Relaxed structures: Ge5Si4C

In Ge5Si4C, one Si atom in 20 (site 1 of 4) was replaced by Al or Ga. All runs used one cell of 50 atoms, in which the atoms and the lattice relaxed.

Al substituting for Si (site 1 of 4) in Ge5Si4C (Imm2), 1 in 20, relaxed in r2SCAN:
50
Lattice="-3.8031 7.5139 0 7.6071 3.7574 0 1.902 5.6356 -13.4798" pbc="T T T"
Ge 0.001 11.271 -13.267
Ge 3.784 7.519 -13.2
Ge 3.818 11.278 -13.249
Ge 7.627 11.267 -13.2
Ge 3.79 15.022 -13.249
Ge 0.022 9.425 -11.718
Ge 3.79 9.429 -11.709
Ge 7.621 9.356 -11.709
Ge -0.021 13.117 -11.718
Ge 3.804 13.15 -11.722
C 1.902 5.475 -10.663
C 1.902 9.553 -10.663
C 5.706 9.393 -10.631
C 5.708 13.124 -10.638
C 1.9 13.175 -10.638
Al 1.902 7.514 -9.783
Si 5.72 7.517 -9.689
Si -1.892 11.235 -9.732
Si 1.893 11.307 -9.732
Si 5.691 11.268 -9.689
Si 7.633 7.511 -8.355
Si 0.001 11.271 -8.357
Si 3.778 11.275 -8.355
Si -0.036 7.514 -8.337
Si 3.84 7.514 -8.337
Ge -0.011 5.636 -6.927
Ge 3.809 5.636 -6.927
Ge -0.005 9.392 -6.927
Ge 3.815 9.393 -6.927
Ge 3.804 13.15 -6.923
Si 1.899 5.638 -5.513
Si 5.703 5.625 -5.501
Si -1.899 9.403 -5.501
Si 1.905 9.39 -5.513
Si 5.706 9.393 -5.498
Si 1.903 3.765 -4.121
Si -1.899 7.517 -4.127
Si 1.902 7.514 -4.125
Si 5.703 7.511 -4.127
Si 1.901 11.263 -4.121
Ge 0 3.752 -2.716
Ge 3.804 3.757 -2.699
Ge -0.003 7.517 -2.713
Ge 3.807 7.512 -2.713
Ge 3.804 11.276 -2.716
Ge 0 1.879 -1.199
Ge 0.009 5.63 -1.216
Ge 3.828 5.643 -1.193
Ge -0.024 9.385 -1.193
Ge 3.796 9.398 -1.216

Al substituting for Si (site 1 of 4) in Ge5Si4C (Imm2), 1 in 20, relaxed in PBEsol:
50
Lattice="-3.7997 7.4963 0 7.6003 3.7486 0 1.9003 5.6224 -13.4551" pbc="T T T"
Ge 3.777 7.502 -13.157
Ge 0.001 11.245 -13.232
Ge 7.624 11.24 -13.157
Ge 3.815 11.252 -13.213
Ge 3.786 14.986 -13.213
Ge 7.614 9.331 -11.659
Ge 0.022 9.406 -11.67
Ge 3.787 9.411 -11.659
Ge -0.021 13.083 -11.67
Ge 3.801 13.119 -11.674
C 1.9 5.45 -10.638
C 5.701 9.371 -10.602
C 1.901 9.543 -10.638
C 5.704 13.086 -10.61
C 1.898 13.153 -10.61
Al 1.9 7.497 -9.796
Si 5.715 7.503 -9.684
Si -1.889 11.194 -9.725
Si 5.686 11.238 -9.684
Si 1.89 11.295 -9.725
Si 7.628 7.491 -8.354
Si 0.001 11.245 -8.355
Si 3.773 11.25 -8.354
Si -0.032 7.496 -8.341
Si 3.832 7.497 -8.341
Ge -0.009 5.622 -6.927
Ge 3.802 5.625 -6.925
Ge -0.001 9.368 -6.925
Ge 3.809 9.371 -6.927
Ge 3.801 13.119 -6.916
Si 1.897 5.626 -5.509
Si 5.694 5.611 -5.5
Si -1.894 9.382 -5.5
Si 1.904 9.367 -5.509
Si 5.701 9.371 -5.501
Si 1.904 3.757 -4.118
Si -1.897 7.499 -4.128
Si 1.9 7.497 -4.12
Si 5.698 7.494 -4.128
Si 1.896 11.236 -4.118
Ge 0 3.741 -2.716
Ge 3.8 3.748 -2.691
Ge -0.005 7.499 -2.709
Ge 3.806 7.494 -2.709
Ge 3.801 11.252 -2.716
Ge 0 1.874 -1.189
Ge 0.01 5.614 -1.207
Ge 3.83 5.633 -1.18
Ge -0.029 9.361 -1.18
Ge 3.791 9.379 -1.207

Ga substituting for Si (site 1 of 4) in Ge5Si4C (Imm2), 1 in 20, relaxed in r2SCAN:
50
Lattice="-3.7991 7.5235 0 7.5999 3.7626 0 1.9004 5.643 -13.4824" pbc="T T T"
Ge 0.001 11.286 -13.274
Ge 3.815 11.292 -13.258
Ge 3.787 15.042 -13.258
Ge 3.769 7.53 -13.196
Ge 7.632 11.281 -13.196
Ge 0.044 9.44 -11.723
Ge 3.768 9.447 -11.714
Ge 7.633 9.364 -11.714
Ge -0.042 13.131 -11.723
Ge 3.801 13.167 -11.732
C 1.899 5.438 -10.689
C 1.902 9.61 -10.689
C 5.7 9.405 -10.639
C 5.709 13.129 -10.645
C 1.893 13.205 -10.645
Ga 1.901 7.524 -9.676
Si 5.714 7.534 -9.703
Si -1.889 11.225 -9.737
Si 1.891 11.347 -9.737
Si 5.687 11.277 -9.703
Si 7.623 7.517 -8.36
Si 0.001 11.286 -8.359
Si 3.778 11.294 -8.36
Si -0.049 7.522 -8.331
Si 3.85 7.525 -8.331
Ge -0.007 5.637 -6.929
Ge 3.803 5.641 -6.926
Ge -0.001 9.407 -6.926
Ge 3.808 9.411 -6.929
Ge 3.801 13.167 -6.923
Si 1.897 5.647 -5.51
Si 5.697 5.63 -5.502
Si -1.896 9.418 -5.502
Si 1.904 9.401 -5.51
Si 5.7 9.405 -5.503
Si 1.904 3.771 -4.121
Si -1.897 7.527 -4.133
Si 1.901 7.524 -4.123
Si 5.698 7.521 -4.133
Si 1.897 11.277 -4.121
Ge 0 3.758 -2.72
Ge 3.8 3.762 -2.692
Ge -0.006 7.529 -2.713
Ge 3.807 7.519 -2.713
Ge 3.801 11.29 -2.72
Ge 0 1.881 -1.207
Ge 0.008 5.638 -1.221
Ge 3.833 5.653 -1.188
Ge -0.032 9.395 -1.188
Ge 3.793 9.41 -1.221

Ga substituting for Si (site 1 of 4) in Ge5Si4C (Imm2), 1 in 20, relaxed in PBEsol:
50
Lattice="-3.7953 7.5037 0 7.5924 3.7527 0 1.8985 5.6282 -13.4635" pbc="T T T"
Ge 3.763 7.511 -13.162
Ge 0.001 11.256 -13.244
Ge 3.812 11.263 -13.228
Ge 7.627 11.251 -13.162
Ge 3.782 15.002 -13.228
Ge 7.623 9.337 -11.671
Ge 0.041 9.417 -11.681
Ge 3.767 9.424 -11.671
Ge -0.039 13.095 -11.681
Ge 3.797 13.132 -11.69
C 1.897 5.421 -10.666
C 1.9 9.588 -10.666
C 5.695 9.381 -10.617
C 5.704 13.088 -10.624
C 1.89 13.176 -10.624
Ga 1.899 7.504 -9.687
Si 5.709 7.517 -9.704
Si -1.886 11.185 -9.733
Si 5.681 11.244 -9.704
Si 1.888 11.328 -9.733
Si 7.617 7.495 -8.362
Si 0.001 11.256 -8.36
Si 3.773 11.266 -8.362
Si -0.047 7.502 -8.335
Si 3.845 7.506 -8.335
Ge -0.006 5.621 -6.931
Ge 3.796 5.627 -6.926
Ge 0.001 9.382 -6.926
Ge 3.803 9.387 -6.931
Ge 3.797 13.132 -6.921
Si 1.894 5.633 -5.508
Si 5.689 5.614 -5.502
Si -1.892 9.394 -5.502
Si 1.903 9.375 -5.508
Si 5.695 9.381 -5.506
Si 1.905 3.762 -4.119
Si -1.894 7.507 -4.135
Si 1.899 7.504 -4.119
Si 5.692 7.501 -4.135
Si 1.893 11.247 -4.119
Ge 0 3.747 -2.721
Ge 3.796 3.752 -2.686
Ge -0.007 7.509 -2.711
Ge 3.805 7.5 -2.711
Ge 3.798 11.262 -2.721
Ge 0 1.876 -1.198
Ge 0.009 5.621 -1.213
Ge 3.834 5.64 -1.177
Ge -0.036 9.368 -1.177
Ge 3.789 9.387 -1.213
